Crystal record: In2B3N3P2 (I-4m2)

In2B3N3P2 was built from Al2B3N3P2 (I-4m2; itself made from BN by substitution) by replacing Al by In.

Structure relaxed by r2SCAN in the program VASP. Relaxed separately: PBEsol (VASP) and the machine-learned potential PET-OMat-S.

Computing times, on virtual CPUs of a shared AMD EPYC server
Method | k-points | One run
r2SCAN (VASP) | 12×12×12 | 4.5 min on 6 CPUs
PBEsol (VASP) | 12×12×12 | 5.1 min on 2 CPUs
rSCAN (VASP) | 12×12×12 | 5.5 min on 16 CPUs
MS-B86bl (VASP) | 12×12×12 | 12 min on 2 CPUs
PET-OMat-S | n/a | under 1 s on 1 CPU
One run is the wall time to compute the 10-atom cell from scratch, at fixed geometry with those k-points, plus any analysis of its bands, orbitals and charges, which differs between methods.

The cell's proportions changed by 52% as it relaxed. A machine-learned potential finds that this structure, once disturbed, distorts and gains at least 24 meV per atom. The formation energy's elemental references include orthorhombic P. Optical values are for the mean permittivity over polarisations, from direct transitions, broadened by 0.1 eV or more, and lack excitons, local fields and phonons. They have a k-mesh of their own (16×16×16), which can leave them a few per cent off. Free electrons have Gaussian fillings of 0.2 eV here, and an assumed damping of 0.1 eV. In tests on known metals, the reflectance of orange or red light was typically 5 points off, but up to 30 in coloured ones such as copper and gold. In tests on known crystals, the index and extinction at 193 nm were typically 0.1 off, and at times 0.6.

The crystal is tetragonal (I-4m2). Its primitive cell in extended XYZ format, in Å:
10
Lattice="0 -2.7323 0 -2.7323 0 0 1.3661 -1.3661 -17.5532" pbc="T T T"
B 0 -2.732 -7.871
B -1.366 -1.366 -9.682
B 0 0 0
N 0 -1.366 -8.777
N -1.366 -2.732 -10.477
N -1.366 -2.732 -7.076
In 0 -2.732 -12.307
In -1.366 -1.366 -5.246
P 0 -1.366 -16.158
P 0 -1.366 -1.395

At 0 K, PET-OMat-S finds a vibration that is very soft or unstable.

Formation energy (eV/atom): r2SCAN gives −0.041, PBEsol gives −0.076, PET-OMat-S gives −0.020
Volume per atom (Å³): r2SCAN gives 13.10, PBEsol gives 12.66, PET-OMat-S gives 13.45
Reflectance at 589 nm (%): r2SCAN gives 59.5, PBEsol gives 62.9
Refractive index at 589 nm: r2SCAN gives 1.93, PBEsol gives 1.66
Extinction coefficient at 193 nm: r2SCAN gives 1.61, PBEsol gives 1.60

It has no band gap in r2SCAN. With 15×15×15 k-points in place of 12×12×12, r2SCAN gives a refractive index at 589 nm of 1.46.